W2SeO5 (I4/mmm)

W2SeO5 was built from WO3 (Pm-3m) by replacing 16.7% of the O by Se in an ordered pattern.

How was it computed?
The geometry is from r2SCAN (500 eV cutoff) under symmetry constraints. Values from the hybrid HSE06, PBEsol and the machine-learned potential PET-OMAD-S follow a separate relaxation.

Computing times, on virtual CPUs of a shared AMD EPYC server
Method | k-points | One run
r2SCAN | 9×9×9 | 60 s on 1 CPU
PBEsol | 9×9×9 | 36 s on 1 CPU
r2SCAN (second run) | 9×9×9 | 42 s on 1 CPU
HSE06 | 9×9×9 | 59 s on 12 CPUs
PET-OMAD-S | n/a | under 1 s on 1 CPU
One run is the wall time to compute the 8-atom cell from scratch, at fixed geometry with those k-points, plus any analysis of its bands, orbitals and charges, which differs between methods.

A machine-learned potential finds that this structure, once disturbed, distorts and gains at least 73 meV per atom. HSE06 tends to make a metal's bands too wide and its moments too large, so a GGA is often nearer to measurement. The density of states is a broadened average over interpolated bands, and can be 20% or more from the value at the Fermi level itself.

What does the calculation predict?
Property | r2SCAN | HSE06 | PBEsol | PET-OMAD-S
Formation energy (eV/atom) | −1.705 | −1.493 | −1.640 | n/a
Volume per atom (Å³) | 15.64 | 15.48 | 15.62 | 15.70
Bulk modulus (GPa) | n/a | 214 | 200 | 196
Density of states within 0.4 eV of E_F (states/eV per atom) | 0.39 | 0.27 | 0.41 | n/a
Shear modulus (GPa) | n/a | 105 | 89 | 96
Debye temperature from elasticity (K) | n/a | 513 | 474 | 492

It has no band gap in r2SCAN, and the states at the Fermi level are mainly Se p and W d. It has none in HSE06 either.

What is known of its stability?
At 0 K, r2SCAN finds it unstable, with imaginary vibration at the zone centre (down to 189i cm⁻¹).

Where are the atoms?
data_W2SeO5
_symmetry_space_group_name_H-M 'I4/mmm'
_symmetry_Int_Tables_number 139
_cell_length_a 5.328
_cell_length_b 5.328
_cell_length_c 8.816
_cell_angle_alpha 90
_cell_angle_beta 90
_cell_angle_gamma 90
loop_
_atom_site_label
_atom_site_fract_x
_atom_site_fract_y
_atom_site_fract_z
Se1 0 0 0
O1 0 0 0.5
O2 0.25 0.25 0.25
W1 0 0 0.2778